Relaxed structures: MnNi

In MnNi, every Ni atom was replaced by Ga or Cd. Each began in the structure of MnNi, and the atoms and the lattice relaxed within its symmetry.

MnNi (Pm-3m), spin-polarized, not the ground state, relaxed in LDA (GPAW):
{"group": "Pm-3m", "cell": {"a": 2.792}, "sites": [["Mn", "1b", 0.5, 0.5, 0.5], ["Ni", "1a", 0, 0, 0]]}

MnGa (Pm-3m), spin-polarized, not the ground state, unstable to distortion according to a learned potential, relaxed in PBE (VASP):
{"group": "Pm-3m", "cell": {"a": 3.052}, "sites": [["Ga", "1a", 0, 0, 0], ["Mn", "1b", 0.5, 0.5, 0.5]]}

MnCd (Pm-3m), spin-polarized, relaxed in LDA (GPAW):
{"group": "Pm-3m", "cell": {"a": 3.138}, "sites": [["Cd", "1a", 0, 0, 0], ["Mn", "1b", 0.5, 0.5, 0.5]]}

MnGa (Pm-3m), held on the lattice of MnNi, spin-polarized, relaxed in PBE (VASP):
{"group": "Pm-3m", "cell": {"a": 2.898}, "sites": [["Ga", "1a", 0, 0, 0], ["Mn", "1b", 0.5, 0.5, 0.5]]}

MnGa (Pm-3m), held on the lattice of MnNi, spin-polarized, relaxed in LDA (GPAW):
{"group": "Pm-3m", "cell": {"a": 2.792}, "sites": [["Ga", "1a", 0, 0, 0], ["Mn", "1b", 0.5, 0.5, 0.5]]}
